Relaxed structures: Mg2Ni

Biaxial strain was applied to Mg2Ni in the (11-20) plane. Positive strain is tensile. The atoms and the rest of the lattice relaxed, so that the only stress is the imposed one.

Mg2Ni (P6222), -1.2% biaxial strain in the (11-20) plane, relaxed in PBE (VASP):
{"group": "C222", "cell": {"a": 5.244, "b": 8.896, "c": 13.039}, "sites": [["Mg", "4h", 0, 0.1659, 0.5], ["Mg", "4j", 0, 0.5, 0.3842], ["Mg", "4k", 0.25, 0.25, 0.7178], ["Mg", "4k", 0.25, 0.25, 0.9497], ["Mg", "8l", 0.2471, 0.0812, 0.1667], ["Ni", "2a", 0, 0, 0], ["Ni", "2b", 0, 0.5, 0], ["Ni", "4i", 0, 0, 0.3333], ["Ni", "4k", 0.25, 0.25, 0.3333]]}

Mg2Ni (P6222), +1.2% biaxial strain in the (11-20) plane, relaxed in PBE (VASP):
{"group": "C222", "cell": {"a": 5.157, "b": 9.112, "c": 13.356}, "sites": [["Mg", "4h", 0, 0.1629, 0.5], ["Mg", "4j", 0, 0.5, 0.3839], ["Mg", "4k", 0.25, 0.25, 0.7171], ["Mg", "4k", 0.25, 0.25, 0.9489], ["Mg", "8l", 0.2461, 0.0832, 0.1667], ["Ni", "2a", 0, 0, 0], ["Ni", "2b", 0, 0.5, 0], ["Ni", "4i", 0, 0, 0.3333], ["Ni", "4k", 0.25, 0.25, 0.3334]]}

Mg2Ni (P6222), +2.4% biaxial strain in the (11-20) plane, relaxed in PBE (VASP):
{"group": "C222", "cell": {"a": 5.114, "b": 9.22, "c": 13.514}, "sites": [["Mg", "4h", 0, 0.1614, 0.5], ["Mg", "4j", 0, 0.5, 0.3837], ["Mg", "4k", 0.25, 0.25, 0.7168], ["Mg", "4k", 0.25, 0.25, 0.9484], ["Mg", "8l", 0.2456, 0.0842, 0.1667], ["Ni", "2a", 0, 0, 0], ["Ni", "2b", 0, 0.5, 0], ["Ni", "4i", 0, 0, 0.3331], ["Ni", "4k", 0.25, 0.25, 0.3337]]}

Mg2Ni (P6222), +2.4% biaxial strain in the (11-20) plane, other dimensions held, relaxed in PBE (VASP):
{"group": "C222", "cell": {"a": 5.198, "b": 9.22, "c": 13.514}, "sites": [["Mg", "4h", 0, 0.1621, 0.5], ["Mg", "4j", 0, 0.5, 0.383], ["Mg", "4k", 0.25, 0.25, 0.7162], ["Mg", "4k", 0.25, 0.25, 0.9495], ["Mg", "8l", 0.2452, 0.0832, 0.1667], ["Ni", "2a", 0, 0, 0], ["Ni", "2b", 0, 0.5, 0], ["Ni", "4i", 0, 0, 0.3333], ["Ni", "4k", 0.25, 0.25, 0.3335]]}
